Tetragonal CaPdGa2Si from first principles

This crystal was built from CaPdGa2Ge (I4mm) by replacing Ge by Si.

How was it computed?
Structure relaxed by PBEsol in our DFT code. Relaxed separately: the hybrid HSE06 (our DFT code), the machine-learned potential PET-OMat-S and LDA (GPAW).

Computing times, on virtual CPUs of a shared AMD EPYC server
Method | k-points | One run
PBEsol (our DFT code) | 9×9×9 | 31 s on 1 CPU
LDA (GPAW) | 9×9×9 | not given
r2SCAN (VASP) | 9×9×9 | not given
HSE06 (our DFT code) | 7×7×7 | 38 s on 4 CPUs
RPA@r2SCAN (VASP) | n/a | not given
PET-OMat-S | n/a | under 1 s on 1 CPU
One run is the wall time to compute the 5-atom cell from scratch, at fixed geometry with those k-points, plus any analysis of its bands, orbitals and charges, which differs between methods. The RPA's time for a cell covers about twenty starts of its program, on the primitive cell and several k-meshes, which count as one run.

PBEsol: This metal's shear constants change too much with the k-mesh or smearing to give. HSE06 tends to make a metal's bands too wide and its moments too large, so a GGA is often nearer to measurement. The density of states is a broadened average over interpolated bands, and can be 20% or more from the value at the Fermi level itself.

Where are the atoms?
data_CaPdGa2Si
_symmetry_space_group_name_H-M 'I4mm'
_symmetry_Int_Tables_number 107
_cell_length_a 4.081
_cell_length_b 4.081
_cell_length_c 10.947
_cell_angle_alpha 90
_cell_angle_beta 90
_cell_angle_gamma 90
loop_
_atom_site_label
_atom_site_fract_x
_atom_site_fract_y
_atom_site_fract_z
Ca1 0 0 0.9965
Ga1 0 0.5 0.2499
Si1 0 0 0.3979
Pd1 0 0 0.6141

What does the calculation predict?
Property | Method and value
Formation energy (eV/atom) | PBEsol gives −0.619, HSE06 gives −0.656, PET-OMat-S gives −0.578, LDA gives −0.641
Volume per atom (Å³) | PBEsol gives 18.23, HSE06 gives 18.55, PET-OMat-S gives 19.13, LDA gives 17.81
Bulk modulus (GPa) | PBEsol gives 84, HSE06 gives 86, PET-OMat-S gives 74
Density of states at E_F (states/eV per atom) | PBEsol gives 0.34, HSE06 gives 0.20, LDA gives 0.34
Highest phonon at Γ (cm⁻¹) | PBEsol gives 343, HSE06 gives 341, PET-OMat-S gives 337

It has no band gap in PBEsol, and the states at the Fermi level are mainly Ga p and Si p. It has none in HSE06 either.

What is known of its stability?
At 0 K, PBEsol finds no imaginary vibration at the zone centre. The RPA's numerical error is about 5 meV per atom in a crystal with a clear gap and 15 in one without, or at times three times that, so it doesn't resolve smaller differences. In RPA@r2SCAN (VASP), at the PBEsol geometry and so with some strain energy, this crystal's formation energy from the elements is −0.569 eV/atom.